Relaxed structures: IrCoSi2

Films of IrCoSi2 with (100) faces were cut to different thicknesses. Each has the bulk's composition, and bare surfaces. The in-plane lattice was held at the bulk's, and all atoms relaxed.

The (100) surface of IrCoSi2 (P21), 4.6 Å film, relaxed in PBEsol (GPAW):
8
Lattice="4.5987 0 0 0 4.5838 0 0 0 16.5969" pbc="T T F"
Si 0.434 2.832 6.824
Co 4.171 0.442 7.004
Si 1.83 0.426 7.354
Ir 2.762 2.729 7.533
Ir 0.463 1.846 9.064
Si 4.13 4.149 9.243
Co 1.871 4.133 9.593
Si 2.734 1.743 9.773

The (100) surface of IrCoSi2 (P21), 9.1 Å film, relaxed in PBEsol (GPAW):
16
Lattice="4.5987 0 0 0 4.5838 0 0 0 21.1587" pbc="T T F"
Si 0.57 3.701 6.518
Ir 2.842 3.01 6.722
Si 1.6 1.289 7.636
Co 3.979 0.642 7.866
Si 3.907 3.078 8.748
Co 1.659 3.974 8.869
Ir 0.742 1.618 10.023
Si 3.096 0.701 10.089
Ir 3.042 2.953 11.136
Si 0.796 3.87 11.07
Co 3.959 0.596 12.29
Si 1.608 1.493 12.41
Co 1.68 3.928 13.293
Si 3.899 3.281 13.523
Ir 0.543 1.561 14.437
Si 2.869 0.87 14.641

The (100) surface of IrCoSi2 (P21), 13.7 Å film, relaxed in PBEsol (GPAW):
24
Lattice="4.5987 0 0 0 4.5838 0 0 0 25.7206" pbc="T T F"
Si 0.568 3.742 6.512
Ir 2.834 3.018 6.705
Si 1.577 1.334 7.674
Co 3.956 0.66 7.865
Si 3.92 3.081 8.725
Co 1.634 3.972 8.834
Si 3.073 0.695 10.097
Ir 0.717 1.593 10.054
Ir 3.018 2.98 11.076
Si 0.754 3.894 11.066
Co 3.915 0.673 12.43
Si 1.625 1.475 12.435
Si 3.924 3.091 13.286
Co 1.616 3.893 13.29
Ir 0.719 1.586 14.644
Si 3.054 0.672 14.654
Si 0.773 3.872 15.624
Ir 3.016 2.973 15.667
Co 3.934 0.594 16.886
Si 1.621 1.485 16.996
Co 1.656 3.907 17.856
Si 3.876 3.232 18.047
Ir 0.535 1.548 19.016
Si 2.868 0.824 19.209
